Relaxed structures: HgZnSeTe

In HgZnSeTe, every Zn atom was replaced by Mg or Cd. Each began in the structure of HgZnSeTe, and the atoms and the lattice relaxed within its symmetry.

HgZnSeTe (Pmm2), relaxed in PBEsol (VASP):
{"group": "Pmm2", "cell": {"a": 4.274, "b": 4.326, "c": 6.115}, "sites": [["Hg", "1d", 0.5, 0.5, 0.5175], ["Se", "1c", 0.5, 0, 0.7734], ["Te", "1b", 0, 0.5, 0.2253], ["Zn", "1a", 0, 0, 0.9838]]}

HgMgSeTe (Pmm2), relaxed in PBEsol (VASP):
{"group": "Pmm2", "cell": {"a": 4.451, "b": 4.472, "c": 6.151}, "sites": [["Hg", "1d", 0.5, 0.5, 0.4845], ["Mg", "1a", 0, 0, 0.024], ["Se", "1b", 0, 0.5, 0.2363], ["Te", "1c", 0.5, 0, 0.7552]]}

HgCdSeTe (Pmm2), held on the lattice of HgZnSeTe, relaxed in PBEsol (VASP):
{"group": "Pmm2", "cell": {"a": 4.274, "b": 4.326, "c": 6.115}, "sites": [["Cd", "1a", 0, 0, 0.9833], ["Hg", "1d", 0.5, 0.5, 0.5184], ["Se", "1c", 0.5, 0, 0.7517], ["Te", "1b", 0, 0.5, 0.2466]]}
